Crystal record: TaNb2WSe8 (Pmm2)

The starting structure is that of WSe2 (P6_3/mmc), with 1/2 of the W replaced by Nb and 1/4 of the W replaced by Ta in one ordered arrangement.

How was it computed?
We optimised the atoms and lattice with plane-wave r2SCAN+D3(BJ) in our DFT code, keeping the symmetry. For comparison we relaxed it with the hybrid HSE06+D3(BJ) (our DFT code) and rVV10 (our DFT code).

Computing times, on virtual CPUs of a shared AMD EPYC server
Method | k-points | One run
r2SCAN+D3(BJ) (our DFT code) | 9×3×5 | 2.7 min on 1 CPU
rVV10 (our DFT code) | 9×3×5 | 94 s on 1 CPU
OFR2 (VASP) | 9×3×5 | not given
r2SCAN+D3(BJ)-ATM (our DFT code) | 9×3×5 | 85 s on 1 CPU
HSE06+D3(BJ) (our DFT code) | 9×3×5 | 72 s on 8 CPUs
One run is the wall time to compute the 12-atom cell from scratch, at fixed geometry with those k-points, plus any analysis of its bands, orbitals and charges, which differs between methods.

HSE06+D3(BJ) (our DFT code): In tests on layered crystals, this functional made a layer's own lattice about 1% too small, and put the layers about 3% too close. HSE06+D3(BJ) tends to make a metal's bands too wide and its moments too large, so a GGA is often nearer to measurement. The density of states is a broadened average over interpolated bands, and can be 20% or more from the value at the Fermi level itself.

What does the calculation predict?
Property | r2SCAN+D3(BJ) | HSE06+D3(BJ) | rVV10
Formation energy (eV/atom) | −0.870 | −0.863 | −0.689
Volume per atom (Å³) | 21.80 | 20.15 | 22.63
Bulk modulus (GPa) | 49 | n/a | 47
Density of states within 0.4 eV of E_F (states/eV per atom) | 0.53 | 0.39 | 0.61

It has no band gap in r2SCAN+D3(BJ), and the states at the Fermi level are mainly Nb d and Se p. It has none in HSE06+D3(BJ) either. The tight-binding model GFN1-xTB disagrees on the volume per atom, giving 18.50 Å³.

What is known of its stability?
At 0 K, rVV10 finds no imaginary vibration at the zone centre.

Where are the atoms?
The crystal is orthorhombic (Pmm2). Its primitive cell in POSCAR format:
TaNb2WSe8
1.0
3.4159 0 0
0 12.9229 0
0 0 5.9267
Se Nb Ta W
8 2 1 1
Direct
0 0.6245 0.6708
0.5 0.1317 0.8331
0 0.3755 0.6708
0.5 0.8683 0.8331
0.5 0.6303 0.1625
0 0.1267 0.3341
0.5 0.3697 0.1625
0 0.8733 0.3341
0 0 0.6764
0 0.5 0.3227
0.5 0 0.1567
0.5 0.5 0.8434